Magnetic moments of TiFeO2F2 (C2/c)

The starting structure is that of SbFeO2F2 (C2/c), with Sb replaced by Ti.

VASP relaxed the atoms and the lattice in PBE+U, with PBE PAW potentials (O, F, Ti_pv, Fe_pv), a 520 eV cutoff, Gaussian smearing of 0.05 eV, U = 5.3 eV on Fe d and 5×5×5 k-points along the computed cell's own vectors. r2SCAN was run once at that geometry, with no U, from the same starting spins. The spins are collinear and spin–orbit coupling is left out, so no moment has an orbital part. An atom's moment is the part within a sphere round it, so the atoms' moments needn't add up to the cell's. In a test, such moments on V to Ni lay typically 0.2 to 0.4 μB from measured ordered moments. In a test, a search of spin orders like the one below ended with antiparallel spins for three in four known antiferromagnets, and with parallel ones for seven in eight ferromagnets.

Computing times, on virtual CPUs of a shared Intel Xeon server
Method | k-points | Work | Runs | Total CPU time
PBE+U (VASP) | 5×5×5 | 1 cell of 12 atoms, relaxed | 8 | 6.5 h
r2SCAN (VASP) | 5×5×5 | 1 cell of 12 atoms, fixed geometry | 1 | 71 min
A total includes any relaxation, mostly from another method's geometry, and further runs for band edges, spin states, other properties or references, whose cells and meshes can differ.

A machine-learned potential finds that the relaxed structure, once disturbed, distorts and gains about 20 meV per atom or more. The atoms moved far, or the cell changed much in shape, as it relaxed. So its bonds may not be those of the starting structure. The PBE+U formation energy is against the pure elements, each relaxed by the same method but with no U on Fe. It includes the fitted corrections of Wang et al. (2021) that the Materials Project uses: −0.687 eV for each O, −0.462 eV for each F and −2.256 eV for each Fe. In a test on known compounds, such values lay typically 0.05 eV per atom from measured enthalpies, and over 0.18 in one case of ten. It doesn't show whether the crystal is stable against other compounds.

Property | Method and value
Net spin moment of the 12-atom cell | PBE+U gives 0.00 μB, r2SCAN gives 0.00 μB
Formation energy | PBE+U gives −2.971 eV/atom
Volume | PBE+U gives 11.94 Å³ per atom

In PBE+U the state given has antiparallel spins that cancel, and a gap at the computed k-points. Its spins started with sizes of 5 μB on Fe. The crystal was first relaxed from a start with parallel spins, and two other patterns of signs were then tried at that geometry. The lower lay 3 meV per atom of Fe below the first state, so it was relaxed in its turn and is the one given. The first had parallel spins, with a net moment of 8.00 μB for this cell. So small a difference leaves the true order open. The relaxation kept the symmetry of the atoms and their starting spins. Any distortions of under 0.02 Å were then averaged out.

The crystal is monoclinic (C2/c). Its 12-atom cell in POSCAR format:
TiFeO2F2
1.0
5.6705 -2.8084 -0.6746
5.6705 2.8084 -0.6746
-1.8645 0 4.7196
O F Ti Fe
4 4 2 2
Direct
0.0065 0.203 0.0439
0.797 0.9935 0.4561
0.9935 0.797 0.9561
0.203 0.0065 0.5439
0.5055 0.7489 0.0234
0.2511 0.4945 0.4766
0.4945 0.2511 0.9766
0.7489 0.5055 0.5234
0.8595 0.1405 0.25
0.1405 0.8595 0.75
0 0.5 0
0.5 0 0.5

Spin moments in μB, in the same order of atoms:
PBE+U: 0.00 0.00 0.00 0.00 −0.01 0.01 −0.01 0.01 0.00 0.00 3.75 −3.75
r2SCAN: 0.02 −0.02 0.02 −0.02 −0.01 0.01 −0.01 0.01 0.00 0.00 3.65 −3.65